Computed properties of La4Ga2Al (R-3m)

This crystal was derived from Ca4Ga2Al (R-3m) by replacing Ca by La.

Method
The geometry is from r2SCAN (our DFT code, 500 eV cutoff) under symmetry constraints. Values from the hybrid HSE06 (our DFT code), PBEsol (our DFT code) and the machine-learned potential SevenNet-0 follow a separate relaxation.

Computing times, on virtual CPUs of a shared AMD EPYC server
Method | k-points | One run
r2SCAN (our DFT code) | 9×9×9 | 96 s on 1 CPU
PBEsol (our DFT code) | 9×9×9 | 57 s on 1 CPU
r2SCAN+SOC (our DFT code) | 9×9×9 | 2.1 min on 2 CPUs
HSE06 (our DFT code) | 7×7×7 | 45 s on 8 CPUs
SevenNet-0 | n/a | under 1 s on 1 CPU
One run is the wall time to compute the 7-atom cell from scratch, at fixed geometry with those k-points, plus any analysis of its bands, orbitals and charges, which differs between methods.

HSE06 tends to make a metal's bands too wide and its moments too large, so a GGA is often nearer to measurement. The density of states is a broadened average over interpolated bands, and can be 20% or more from the value at the Fermi level itself.

Structure
The crystal is trigonal (R-3m). Its primitive cell in extended XYZ format, in Å:
7
Lattice="5.2829 0 0 -2.6415 -4.5752 0 0 3.0501 -8.5779" pbc="T T T"
Al 0 0 0
La 2.641 -1.525 -5.262
La 0 0 -3.316
La 2.641 1.525 -7.369
La 0 -3.05 -1.209
Ga 2.641 -1.525 -2.13
Ga 0 0 -6.448

Properties
Property | Method and value
Formation energy (eV/atom) | r2SCAN gives −0.435, HSE06 gives −0.443, PBEsol gives −0.371, SevenNet-0 gives −0.430
Volume per atom (Å³) | r2SCAN gives 29.62, HSE06 gives 29.77, PBEsol gives 27.91, SevenNet-0 gives 30.53
Bulk modulus (GPa) | SevenNet-0 gives 37
Density of states at E_F (states/eV per atom) | r2SCAN gives 1.00, HSE06 gives 0.88, PBEsol gives 1.01
Highest phonon at Γ (cm⁻¹) | HSE06 gives 200, PBEsol gives 207, SevenNet-0 gives 178

It has no band gap in r2SCAN, and the states at the Fermi level are mainly La d. It has none in HSE06 either.

Stability
At 0 K, PBEsol finds an imaginary vibration in a supercell of 56 atoms, which may only come from too few k-points, though PBEsol in the program VASP finds no imaginary vibration at the zone centre.